Relaxed structures: SrHfCO

Films of SrHfCO with (11-20) faces were cut to different thicknesses. Each has the bulk's composition, and bare surfaces. The in-plane lattice was held at the bulk's, and all atoms relaxed.

SrHfCO (R3m), relaxed in PBE (Quantum ESPRESSO):
{"group": "R3m", "cell": {"a": 3.437, "c": 17.882}, "sites": [["C", "3a", 0, 0, 0.7306], ["Hf", "3a", 0, 0, 0.0071], ["O", "3a", 0, 0, 0.2601], ["Sr", "3a", 0, 0, 0.5023]]}

The (11-20) surface of SrHfCO (R3m), 3.4 Å film, relaxed in PBE (Quantum ESPRESSO):
8
Lattice="6.2824 -0.0027 0 -1.8781 5.6493 0 0 0 14.7174" pbc="T T F"
Sr 3.152 0.022 6.298
C 3.566 4.1 6.616
O 0.851 1.537 6.785
Hf 5.319 2.808 6.962
Hf 4.38 5.633 7.756
O -0.088 4.362 7.933
C 4.505 1.275 8.101
Sr 2.213 2.846 8.42

The (11-20) surface of SrHfCO (R3m), 5.2 Å film, relaxed in PBE (Quantum ESPRESSO):
12
Lattice="6.2824 -0.0027 0 -1.8781 5.6493 0 0 0 16.4348" pbc="T T F"
Sr 2.808 0.183 6.141
C 3.858 4.198 6.489
O 0.857 1.477 6.727
Hf 5.381 2.699 6.742
C 4.474 1.443 8.217
Sr 2.241 2.959 8.217
O -0.047 4.033 8.217
Hf 4.313 5.504 8.217
O 0.857 1.477 9.708
Hf 5.381 2.699 9.693
C 3.858 4.198 9.945
Sr 2.808 0.183 10.294

The (11-20) surface of SrHfCO (R3m), 6.9 Å film, relaxed in PBE (Quantum ESPRESSO):
16
Lattice="6.2824 -0.0027 0 -1.8781 5.6493 0 0 0 18.1522" pbc="T T F"
Sr 3.028 0.127 6.17
C 3.684 4.111 6.486
O 0.797 1.419 6.767
Hf -0.894 2.8 6.852
O 0.015 4.312 7.935
Hf 4.263 5.516 7.93
C 4.526 1.469 8.216
Sr 2.198 2.833 8.196
C 3.587 4.294 9.936
Sr 3.137 0.009 9.956
O 0.954 1.487 10.217
Hf 5.202 2.691 10.222
Hf -1.833 5.624 11.3
O -0.142 4.244 11.386
C 4.623 1.286 11.666
Sr 2.089 2.951 11.983
